Computed properties of PtCo2Pd (P3m1)

This crystal was built from FeCo2Pd (P3m1; itself made from Co by substitution) by replacing Fe by Pt.

The geometry is from PBEsol (VASP, 500 eV cutoff) under symmetry constraints. Single-point runs followed with the hybrid HSE06 (our DFT code).

Computing times, on virtual CPUs of a shared AMD EPYC server
Method | k-points | One run
PBEsol (VASP) | 17×17×5 | not given
rMS-RPBEl (VASP) | 17×17×5 | not given
r2SCAN (our DFT code) | 17×17×5 | 2.3 min on 2 CPUs
HSE06 (our DFT code) | 14×14×4 | 68 s on 8 CPUs
HSEsol (our DFT code) | 14×14×4 | 65 s on 8 CPUs
PBEsol+DMFT (w2dynamics) | 24×24×8 | not given
One run is the wall time to compute the 4-atom cell from scratch, at fixed geometry with those k-points, plus any analysis of its bands, orbitals and charges, which differs between methods. DMFT's k-points and times are for primitive cells, which can have fewer atoms, and one run covers its bands and all the iterations of its loop.

The anisotropy is the energy with the spins across an axis, as a mean over such directions, less that with them along it. Here that axis is the crystal's main axis of symmetry. It is the spin-orbit part alone, with no dipolar or shape energy, for a perfectly ordered crystal at 0 K, from the magnetic force theorem on a finer k-mesh than the one listed (in the first method, 28×28×8). In tests on 17 metals, PBEsol gave the measured sign for 16, but came within a factor of two for only 10. HSE06 tends to make a metal's bands too wide and its moments too large, so a GGA is often nearer to measurement. Bulk PtCo2Pd was computed with parallel spins. At its relaxed geometry under PBEsol, the lower of two antiparallel starts ends within 15 meV per magnetic atom, so the true order is left open.

{"space_group": "P3m1 (No. 156)", "abc_angstrom": [2.65, 2.65, 8.468], "angles": [90, 90, 120], "sites": [["Pt", "1a", 0, 0, 0.4831], ["Co", "1a", 0, 0, 0.0164], ["Co", "1b", 0.3333, 0.6667, 0.2343], ["Pd", "1c", 0.6667, 0.3333, 0.7662]]}

Method | Spin moment per atom (μB) | Volume per atom (Å³) | Magnetocrystalline anisotropy (positive for an easy axis), in meV/atom | Magnetocrystalline anisotropy per volume (positive for an easy axis), in MJ/m³
PBEsol | 1.03 | 12.88 | 0.184 | 2.29
HSE06 | 1.14 | n/a | n/a | n/a

It has no band gap in PBEsol, and the states at the Fermi level are mainly Co d and Pd d. It has none in HSE06 or HSEsol either. With levels on about a quarter more k-points along each axis than its usual fine mesh, PBEsol gives a magnetocrystalline anisotropy (positive for an easy axis) of 0.293 meV/atom and a magnetocrystalline anisotropy per volume (positive for an easy axis) of 3.64 MJ/m³. r2SCAN in our DFT code disagrees on the magnetocrystalline anisotropy (positive for an easy axis), giving 0.114 meV/atom. RPA@PBEsol in the program VASP has no result, as its orbitals don't keep the cell's spin state. Dynamical mean-field theory (PBEsol+DMFT in w2dynamics; U = 7.3 eV and J = 0.88 eV on Co d; U = 5.1 eV and J = 0.7 eV on Pd d) describes the paramagnet at 600 K. Such results depend on U and J. The paramagnet is a metal whose quasiparticles are damped, so its mass enhancement is rough. It has a mass enhancement of 2.7 and unscreened d moments of up to 1.2 μB.

At 0 K, PBEsol in our DFT code finds no imaginary vibration at the zone centre.